Relaxed structures: In2AsSb

In In2AsSb, one As atom in 8 was replaced by Sn or Te. All runs used one cell of 32 atoms, in which the atoms and the lattice relaxed.

In2AsSb (P-4m2), relaxed in r2SCAN+rVV10:
{"group": "P-4m2", "cell": {"a": 4.456, "c": 6.313}, "sites": [["As", "1d", 0, 0, 0.5], ["In", "2g", 0, 0.5, 0.733], ["Sb", "1b", 0.5, 0.5, 0]]}

Sn substituting for As in In2AsSb (P-4m2), 1 in 8, relaxed in r2SCAN:
{"group": "I-42m", "cell": {"a": 12.719, "c": 12.737}, "sites": [["As", "2b", 0, 0, 0.5], ["As", "4c", 0, 0.5, 0], ["As", "8i", 0.2467, 0.2467, 0.4995], ["In", "8i", 0.1231, 0.1231, 0.3821], ["In", "8i", 0.1306, 0.1306, 0.8814], ["In", "16j", 0.1242, 0.3748, 0.1155], ["Sb", "16j", 0.0008, 0.2515, 0.7491], ["Sn", "2a", 0, 0, 0]]}

Sn substituting for As in In2AsSb (P-4m2), 1 in 8, relaxed in PBE:
{"group": "I-42m", "cell": {"a": 12.876, "c": 12.894}, "sites": [["As", "2b", 0, 0, 0.5], ["As", "4c", 0, 0.5, 0], ["As", "8i", 0.2467, 0.2467, 0.4997], ["In", "8i", 0.1231, 0.1231, 0.3819], ["In", "8i", 0.1307, 0.1307, 0.8816], ["In", "16j", 0.1243, 0.3749, 0.1158], ["Sb", "16j", 0.0008, 0.2513, 0.7493], ["Sn", "2a", 0, 0, 0]]}

Te substituting for As in In2AsSb (P-4m2), 1 in 8, relaxed in r2SCAN:
{"group": "I-42m", "cell": {"a": 12.788, "c": 12.734}, "sites": [["As", "2a", 0, 0, 0], ["As", "4c", 0, 0.5, 0], ["As", "8i", 0.2466, 0.2466, 0.0018], ["In", "8i", 0.1233, 0.1233, 0.8836], ["In", "8i", 0.1372, 0.1372, 0.3739], ["In", "16j", 0.1236, 0.3755, 0.1154], ["Sb", "16j", 0.0018, 0.252, 0.7511], ["Te", "2b", 0, 0, 0.5]]}

Te substituting for As in In2AsSb (P-4m2), 1 in 8, relaxed in PBE:
{"group": "I-42m", "cell": {"a": 12.938, "c": 12.897}, "sites": [["As", "2a", 0, 0, 0], ["As", "4c", 0, 0.5, 0], ["As", "8i", 0.2468, 0.2468, 0.0018], ["In", "8i", 0.1234, 0.1234, 0.8835], ["In", "8i", 0.1369, 0.1369, 0.3738], ["In", "16j", 0.1236, 0.3754, 0.1156], ["Sb", "16j", 0.0019, 0.252, 0.7512], ["Te", "2b", 0, 0, 0.5]]}

Te substituting for As in In2AsSb (P-4m2), 1 in 8, relaxed in r2SCAN+rVV10:
{"group": "I-42m", "cell": {"a": 12.726, "c": 12.665}, "sites": [["As", "2a", 0, 0, 0], ["As", "4c", 0, 0.5, 0], ["As", "8i", 0.2465, 0.2465, 0.002], ["In", "8i", 0.1233, 0.1233, 0.8837], ["In", "8i", 0.1372, 0.1372, 0.374], ["In", "16j", 0.1235, 0.3754, 0.1154], ["Sb", "16j", 0.002, 0.252, 0.7511], ["Te", "2b", 0, 0, 0.5]]}
